Relaxed structures: InAl3P2As2

One point defect at a time was put into InAl3P2As2: Al vacancy (site 1 of 3); P-on-Al antisite (site 3 of 3). The perfect cell has 32 atoms. Its lattice was held, and the atoms relaxed.

InAl3P2As2 (P1), relaxed in PBEsol (our DFT code):
32
Lattice="4.6449 0.0001 6.5494 2.3044 -8.0155 -6.5367 2.3045 8.0154 -6.5365" pbc="T T T"
In 5.827 -2.004 -6.521
Al 9.203 0 -6.543
In 5.827 2.004 -6.521
As 4.506 -4.008 -5.641
As 4.506 0 -5.64
As 4.506 4.008 -5.64
Al 8.059 -2.004 -3.274
Al 8.059 2.004 -3.274
Al 4.683 -4.008 -3.232
Al 4.683 0 -3.232
Al 4.683 4.007 -3.232
As 3.467 -6.012 -2.556
As 3.467 -2.004 -2.556
As 3.467 2.004 -2.556
As 3.467 6.011 -2.556
P 6.953 -4.008 -2.439
P 6.953 0 -2.439
P 6.953 4.008 -2.439
Al 6.898 -4.008 -0.006
In 3.522 -2.004 0.016
Al 6.898 0 -0.006
In 3.522 2.004 0.016
Al 6.898 4.008 -0.006
P 5.893 -6.011 0.861
P 5.893 -2.004 0.861
As 2.202 0 0.896
P 5.893 2.004 0.861
P 5.893 6.012 0.861
Al 5.755 -2.004 3.262
Al 2.379 0 3.304
Al 5.755 2.004 3.263
P 4.649 0 4.097

InAl3P2As2 (started in P1), relaxed in SG4 (VASP):
{"group": "Pm", "cell": {"a": 6.916, "b": 3.999, "c": 6.937, "beta": 109.3}, "sites": [["Al", "1a", 0.4969, 0, 0.9925], ["Al", "1b", 0.5049, 0.5, 0.5104], ["Al", "1b", 0.9968, 0.5, 0.991], ["As", "1a", 0.6078, 0, 0.3687], ["As", "1b", 0.1367, 0.5, 0.3614], ["In", "1a", 0.0016, 0, 0.5077], ["P", "1a", 0.1301, 0, 0.8917], ["P", "1b", 0.6251, 0.5, 0.8765]]}

A neutral Al vacancy (site 1 of 3) in InAl3P2As2 (P1), 32-atom cell, relaxed in PBEsol (our DFT code):
31
Lattice="4.6449 0.0001 6.5494 2.3044 -8.0155 -6.5367 2.3045 8.0154 -6.5365" pbc="T T T"
Al 3.492 1.96 -9.832
In 5.83 -2.027 -6.606
In 5.86 2.038 -6.645
Al 2.328 -3.991 -6.536
Al 2.328 0 -6.491
Al 2.349 4.009 -6.538
As 4.651 4.157 -5.667
As 4.602 -4.11 -5.61
As 4.6 0.022 -5.607
Al 8.109 -1.992 -3.285
Al 1.204 2.003 -3.263
Al 4.716 -3.953 -3.154
Al 1.265 -2.01 -3.215
Al 4.729 -0.032 -3.169
Al 4.767 3.942 -3.234
As 3.601 -6.115 -2.724
As 3.55 6.001 -2.666
P 7.021 -4.003 -2.428
P 7.021 -0.009 -2.399
As 3.528 1.973 -2.443
P 7.052 3.983 -2.434
As 3.532 -1.963 -2.23
As 0.203 0.007 0.096
In 3.469 1.637 0.183
In 3.443 -1.419 0.48
P 5.919 -6.047 0.82
P 5.906 6.045 0.82
P 5.947 -1.992 0.933
P 5.93 2.013 0.891
Al 2.579 -0.112 3.062
P 4.715 -0.015 4.124

A neutral Al vacancy (site 1 of 3) in InAl3P2As2 (P1), 32-atom cell, relaxed in SG4 (VASP):
31
Lattice="4.6379 0 6.5367 2.299 -7.9989 -6.5225 2.299 7.9989 -6.5225" pbc="T T T"
Al 3.476 1.957 -9.813
In 5.819 -2.013 -6.611
In 5.851 2.03 -6.646
Al 2.324 -3.992 -6.523
Al 2.314 0.002 -6.479
Al 2.339 4.007 -6.523
As 4.642 4.143 -5.652
As 4.598 -4.095 -5.596
As 4.582 0.026 -5.591
Al 8.088 -1.988 -3.279
Al 1.196 1.988 -3.253
Al 1.25 -1.998 -3.21
Al 4.721 -0.029 -3.154
Al 4.76 3.93 -3.22
Al 4.712 -3.94 -3.143
As 3.593 -6.102 -2.738
As 3.545 5.998 -2.685
P 7.011 -3.999 -2.421
P 7.007 -0.009 -2.391
As 3.516 1.969 -2.42
P 7.039 3.978 -2.425
As 3.518 -1.96 -2.225
As 0.224 0.006 0.131
In 3.459 1.624 0.209
In 3.45 -1.431 0.472
P 5.908 -6.044 0.821
P 5.894 6.043 0.819
P 5.945 -1.995 0.931
P 5.921 2.012 0.893
Al 2.586 -0.101 3.028
P 4.702 -0.017 4.132

A neutral P-on-Al antisite (site 3 of 3) in InAl3P2As2 (P1), 32-atom cell, relaxed in PBEsol (our DFT code):
32
Lattice="4.6449 0.0001 6.5494 2.3044 -8.0155 -6.5367 2.3045 8.0154 -6.5365" pbc="T T T"
In 5.85 -2.004 -6.527
Al 9.212 0.017 -6.52
In 5.844 2.005 -6.52
As 4.512 -4.004 -5.662
As 4.512 -0.004 -5.662
As 4.519 3.999 -5.623
Al 4.661 -4.03 -3.259
Al 8.058 -2.004 -3.278
Al 4.661 0.022 -3.259
Al 8.043 1.977 -3.261
Al 4.701 4.001 -3.212
As 3.453 -6.021 -2.553
As 3.431 -2.004 -2.581
As 3.453 2.013 -2.553
As 3.477 6.012 -2.561
P 6.93 -3.988 -2.455
P 6.93 -0.02 -2.455
P 6.945 3.915 -2.389
Al 6.908 -4.024 -0.029
In 3.508 -2.004 0.025
Al 6.908 0.016 -0.029
In 3.539 2.003 0.017
Al 6.907 3.991 0.016
P 5.925 -2.004 0.808
P 5.898 -6.003 0.881
As 2.215 0.009 0.914
P 5.898 1.995 0.881
P 5.912 6.012 0.862
P 5.734 -2.004 3.222
Al 2.397 0.007 3.325
Al 5.738 2.031 3.275
P 4.641 0.092 4.148

A neutral P-on-Al antisite (site 3 of 3) in InAl3P2As2 (P1), 32-atom cell, relaxed in SG4 (VASP):
32
Lattice="4.6379 0 6.5367 2.299 -7.9989 -6.5225 2.299 7.9989 -6.5225" pbc="T T T"
In 5.846 -2 -6.51
Al 9.194 0.018 -6.504
In 5.837 2.001 -6.503
As 4.498 -3.995 -5.651
As 4.498 -0.005 -5.651
As 4.51 3.99 -5.604
Al 4.647 -4.021 -3.252
Al 8.04 -2 -3.27
Al 4.647 0.021 -3.252
Al 8.022 1.97 -3.252
Al 4.703 3.993 -3.198
As 3.407 -2 -2.583
As 3.47 5.999 -2.558
As 3.444 -6.012 -2.549
P 6.911 -3.977 -2.451
P 6.911 -0.023 -2.451
As 3.444 2.013 -2.549
P 6.943 3.912 -2.38
Al 6.891 -4.015 -0.032
In 3.505 -2 0.023
Al 6.891 0.016 -0.032
In 3.538 1.999 0.019
Al 6.895 3.982 0.018
P 5.919 -2 0.81
P 5.893 -5.99 0.883
As 2.211 0.009 0.918
P 5.893 1.991 0.883
P 5.909 5.999 0.863
P 5.714 -2 3.211
Al 2.404 0.006 3.325
Al 5.723 2.029 3.271
P 4.644 0.088 4.142

A neutral P-on-Al antisite (site 3 of 3) in InAl3P2As2 (P1), 32-atom cell, relaxed in r2SCAN (VASP):
32
Lattice="4.6551 0 6.5584 2.3115 -8.0233 -6.547 2.3115 8.0233 -6.547" pbc="T T T"
In 5.867 -2.006 -6.539
Al 9.236 0.02 -6.532
In 5.862 2.01 -6.534
As 4.529 -4.01 -5.67
As 4.529 -0.002 -5.67
As 4.529 4.002 -5.635
Al 4.677 -4.037 -3.269
Al 8.084 -2.006 -3.284
Al 4.677 0.025 -3.269
Al 8.062 1.976 -3.264
Al 4.701 3.999 -3.224
As 3.457 -6.021 -2.56
As 3.462 -2.006 -2.587
As 3.457 2.01 -2.56
As 3.487 6.017 -2.567
P 6.948 -3.988 -2.457
P 6.948 -0.023 -2.457
P 6.936 3.886 -2.388
Al 6.935 -4.031 -0.023
In 3.515 -2.006 0.027
Al 6.935 0.019 -0.023
In 3.551 2.002 0.013
Al 6.925 3.992 0.015
P 5.946 -2.006 0.806
P 5.914 -6.008 0.886
As 2.217 0.01 0.912
P 5.914 1.996 0.886
P 5.929 6.017 0.862
P 5.767 -2.006 3.217
Al 2.389 0.012 3.323
Al 5.751 2.035 3.283
P 4.624 0.125 4.159
